Monoclinic CdMnSiO5 from first principles

The starting structure is that of CaSnSiO5 (C2/c), with Sn replaced by Mn, and Ca replaced by Cd.

VASP relaxed the atoms and the lattice in PBE+U, with PBE PAW potentials (O, Si, Mn_pv, Cd), a 520 eV cutoff, Gaussian smearing of 0.05 eV, U = 3.9 eV on Mn d and 5×5×4 k-points along the computed cell's own vectors. r2SCAN was run once at that geometry, with no U, from the same starting spins. The spins are collinear and spin–orbit coupling is left out, so no moment has an orbital part. An atom's moment is the part within a sphere round it, so the atoms' moments needn't add up to the cell's. In a test, such moments on V to Ni lay typically 0.2 to 0.4 μB from measured ordered moments. In a test, a search of spin orders like the one below ended with antiparallel spins for three in four known antiferromagnets, and with parallel ones for seven in eight ferromagnets.

Computing times, on virtual CPUs of a shared Intel Xeon server
Method | k-points | Work | Runs | Total CPU time
PBE+U (VASP) | 5×5×4 | 1 cell of 16 atoms, relaxed | 3 | 40 min
r2SCAN (VASP) | 5×5×4 | 1 cell of 16 atoms, fixed geometry | 1 | 29 min
A total includes any relaxation, mostly from another method's geometry, and further runs for band edges, spin states, other properties or references, whose cells and meshes can differ.

The PBE+U formation energy is against the pure elements, each relaxed by the same method but with no U on Mn. It includes the fitted corrections of Wang et al. (2021) that the Materials Project uses: −0.687 eV for each O and −1.668 eV for each Mn. In a test on known compounds, such values lay typically 0.05 eV per atom from measured enthalpies, and over 0.18 in one case of ten. It doesn't show whether the crystal is stable against other compounds.

The crystal is monoclinic (C2/c). Its 16-atom cell in JSON:
{"lattice_angstrom": [[3.3245, -4.2895, -0.0467], [3.3245, 4.2895, -0.0467], [-2.9411, 0.0, 6.4298]], "species": ["O", "O", "O", "O", "O", "O", "O", "O", "O", "O", "Si", "Si", "Mn", "Mn", "Cd", "Cd"], "fractional": [[0.8066, 0.39, 0.6154], [0.61, 0.1934, 0.8846], [0.1934, 0.61, 0.3846], [0.39, 0.8066, 0.1154], [0.8708, 0.7495, 0.0921], [0.2505, 0.1292, 0.4079], [0.4246, 0.5754, 0.75], [0.5754, 0.4246, 0.25], [0.7495, 0.8708, 0.5921], [0.1292, 0.2505, 0.9079], [0.183, 0.817, 0.25], [0.817, 0.183, 0.75], [0.5, 0.5, 0.5], [0.5, 0.5, 0.0], [0.1699, 0.8301, 0.75], [0.8301, 0.1699, 0.25]]}

Spin moments in μB, in the same order of atoms:
PBE+U: −0.04 −0.04 −0.04 −0.04 −0.04 −0.04 −0.03 −0.03 −0.04 −0.04 0.01 0.01 3.13 3.13 0.01 0.01
r2SCAN: −0.02 −0.02 −0.02 −0.02 −0.01 −0.01 0.05 0.05 −0.01 −0.01 0.01 0.01 2.89 2.89 0.01 0.01

Net spin moment of the 16-atom cell: PBE+U gives 6.00 μB, r2SCAN gives 5.99 μB
Formation energy: PBE+U gives −2.237 eV/atom
Volume: PBE+U gives 11.39 Å³ per atom

In PBE+U the state given has parallel spins, and a gap at the computed k-points. Its spins started with sizes of 5 μB on Mn. The crystal was first relaxed from a start with parallel spins, and one other pattern of signs was then tried at that geometry. The first state is the one given. The other had antiparallel spins that cancel, and lay 10 meV per atom of Mn above it. So small a difference leaves the true order open. The relaxation kept the symmetry of the atoms and their starting spins. Any distortions of under 0.02 Å were then averaged out.